Computed properties of Cs2Ba3Sr3 (R3m)

The starting structure is that of RbSr3 (Fm-3m), with half of the Sr replaced by Ba and Rb replaced by Cs in one ordered arrangement.

We optimised the atoms and lattice with plane-wave PBE in VASP, keeping the symmetry. For comparison we relaxed it with the machine-learned potential PET-OMat-S.

Computing times, on virtual CPUs of a shared server
Method | k-points | One run
PBE (VASP) | 6×6×6 | 3.1 min on 4 CPUs
PET-OMat-S | n/a | under 1 s on 1 CPU
One run is the wall time to compute the 8-atom cell from scratch, at fixed geometry with those k-points, plus any analysis of its bands, orbitals and charges, which differs between methods.

A machine-learned potential finds that this structure, once disturbed, distorts and gains at least 8 meV per atom. The density of states is a broadened average over interpolated bands, and can be 20% or more from the value at the Fermi level itself. The k-mesh alone can make changes of about 3% in the density of states, so its trend here is hardly resolved.

The crystal is trigonal (R3m). Its primitive cell in extended XYZ format, in Å:
8
Lattice="0 -3.6175 6.2657 0 -3.6175 -6.2657 11.8278 3.6175 -2.0886" pbc="T T T"
Sr 7.398 -3.618 -2.089
Sr 8.83 0 0
Sr 2.998 -3.618 -2.089
Cs 11.799 -3.618 -2.089
Cs 5.944 0 -4.177
Ba 10.364 0 -4.177
Ba 4.422 0 0
Ba 1.47 -3.618 2.089

Formation energy (eV/atom): PBE gives 0.151, PET-OMat-S gives 0.148
Volume per atom (Å³): PBE gives 67.02, PET-OMat-S gives 67.19
Density of states at E_F (states/eV per atom): PBE gives 1.67

It has no band gap in PBE, and the states at the Fermi level are mainly Ba d and Sr d.

At 0 K, PET-OMat-S finds almost no stiffness against one strain. In PBE it is unstable against its elements.